Crystal record: Ga2Al2P3Sb (Cm)

This crystal was modelled from In2Al2As3Sb (Cm; itself made from InAs by substitution) by replacing As by P, then replacing In by Ga.

The geometry is from HSE06 (our DFT code, 420 eV cutoff) under symmetry constraints. Values from r2SCAN (our DFT code) and the machine-learned potential PET-OMat-S follow a separate relaxation.

Computing times, on virtual CPUs of a shared Intel Xeon server
Method | k-points | One run
HSE06 (our DFT code) | 4×4×3 | 3.7 min on 1 CPU
r2SCAN (our DFT code) | 6×6×4 | 4.5 min on 1 CPU
TASK (VASP) | 6×6×4 | not given
M06-2X (VASP) | 4×4×2 | not given
PET-OMat-S | n/a | under 1 s on 1 CPU
One run is the wall time to compute the 8-atom cell from scratch, at fixed geometry with those k-points, plus any analysis of its bands, orbitals and charges, which differs between methods. Semilocal runs correct the energies, forces and stresses of HSE06 (our DFT code) for a coarse k-mesh, and a single run's time leaves them out.

Spin-orbit coupling is left out of the properties listed below, though the crystal holds Sb. The formation energy's elemental references include orthorhombic P. The HSE06 k-mesh is coarse, which can put its gap about 0.05 eV off.

Monoclinic, Cm (No. 8), with a = 13.220 Å, b = 3.984 Å, c = 6.910 Å, β = 100.0°
Al 2a (0.9280, 0, 0.286), 2a (0.1840, 0, 0.063)
P 2a (0, 0, 0.999), 2a (0.7462, 0, 0.242), 2a (0.2532, 0, 0.759)
Ga 2a (0.4351, 0, 0.832), 2a (0.7022, 0, 0.568)
Sb 2a (0.5014, 0, 0.501)

Property | Method and value
Band gap (eV) | HSE06 gives 1.40, r2SCAN gives 1.03
Formation energy (eV/atom) | HSE06 gives −0.482, r2SCAN gives −0.481, PET-OMat-S gives −0.379
Volume per atom (Å³) | HSE06 gives 22.40, r2SCAN gives 22.37, PET-OMat-S gives 22.93
Bulk modulus (GPa) | PET-OMat-S gives 67

M06-2X typically makes a semiconductor's gap 2.3 eV too wide. The hybrid M06-2X in the program VASP disagrees on the band gap, giving 3.46 eV. LDA in the program GPAW disagrees on the band gap, giving 0.59 eV.

At 0 K, HSE06 finds no imaginary vibration at the zone centre.